Relaxed structures: TiAl3

The crystal structure of TiAl3 was changed from I4/mmm to Pm-3m or P63/mmc. The composition was held, and the atoms and the lattice relaxed within each structure's symmetry.

TiAl3 (I4/mmm), relaxed in BEEF-vdW (VASP):
{"group": "I4/mmm", "cell": {"a": 3.838, "c": 8.601}, "sites": [["Al", "2b", 0, 0, 0.5], ["Al", "4d", 0, 0.5, 0.25], ["Ti", "2a", 0, 0, 0]]}

TiAl3 (P63/mmc), relaxed in BEEF-vdW (VASP):
{"group": "P6_3/mmc", "cell": {"a": 5.559, "c": 4.719}, "sites": [["Al", "6h", 0.1662, 0.3323, 0.25], ["Ti", "2d", "1/3", "2/3", 0.75]]}

TiAl3 (P63/mmc), relaxed in LDA (Quantum ESPRESSO):
{"group": "P6_3/mmc", "cell": {"a": 5.472, "c": 4.648}, "sites": [["Al", "6h", 0.1666, 0.3333, 0.25], ["Ti", "2d", "1/3", "2/3", 0.75]]}

TiAl3 (P63/mmc), relaxed in LAK (VASP):
{"group": "P6_3/mmc", "cell": {"a": 5.562, "c": 4.712}, "sites": [["Al", "6h", 0.1655, 0.3309, 0.25], ["Ti", "2d", "1/3", "2/3", 0.75]]}
